Relaxed structures: Y

Hydrostatic pressure was applied to Y. The atoms and the lattice relaxed at each pressure.

Y (P63/mmc), relaxed in LDA (CP2K):
{"group": "P6_3/mmc", "cell": {"a": 3.541, "c": 5.542}, "sites": [["Y", "2c", "1/3", "2/3", 0.25]]}

Y (P63/mmc), at 1 GPa, relaxed in PBEsol (VASP):
{"group": "P6_3/mmc", "cell": {"a": 3.563, "c": 5.556}, "sites": [["Y", "2c", "1/3", "2/3", 0.25]]}

Y (P63/mmc), at 1 GPa, relaxed in PBE (GPAW):
{"group": "P6_3/mmc", "cell": {"a": 3.62, "c": 5.645}, "sites": [["Y", "2c", "1/3", "2/3", 0.25]]}

Y (P63/mmc), at 1 GPa, relaxed in SCAN (GPAW):
{"group": "P6_3/mmc", "cell": {"a": 3.642, "c": 5.651}, "sites": [["Y", "2c", "1/3", "2/3", 0.25]]}

Y (P63/mmc), at 1 GPa, relaxed in LDA (CP2K):
{"group": "P6_3/mmc", "cell": {"a": 3.514, "c": 5.509}, "sites": [["Y", "2c", "1/3", "2/3", 0.25]]}

Y (P63/mmc), at 2 GPa, relaxed in PBEsol (VASP):
{"group": "P6_3/mmc", "cell": {"a": 3.534, "c": 5.523}, "sites": [["Y", "2c", "1/3", "2/3", 0.25]]}

Y (P63/mmc), at 2 GPa, relaxed in SCAN (GPAW):
{"group": "P6_3/mmc", "cell": {"a": 3.616, "c": 5.609}, "sites": [["Y", "2c", "1/3", "2/3", 0.25]]}

Y (P63/mmc), at 2 GPa, relaxed in LDA (CP2K):
{"group": "P6_3/mmc", "cell": {"a": 3.488, "c": 5.478}, "sites": [["Y", "2c", "1/3", "2/3", 0.25]]}

Y (P63/mmc), at 4 GPa, relaxed in PBEsol (VASP):
{"group": "P6_3/mmc", "cell": {"a": 3.482, "c": 5.461}, "sites": [["Y", "2c", "1/3", "2/3", 0.25]]}

Y (P63/mmc), at 4 GPa, relaxed in SCAN (GPAW):
{"group": "P6_3/mmc", "cell": {"a": 3.567, "c": 5.533}, "sites": [["Y", "2c", "1/3", "2/3", 0.25]]}

Y (P63/mmc), at 4 GPa, relaxed in LDA (CP2K):
{"group": "P6_3/mmc", "cell": {"a": 3.439, "c": 5.416}, "sites": [["Y", "2c", "1/3", "2/3", 0.25]]}
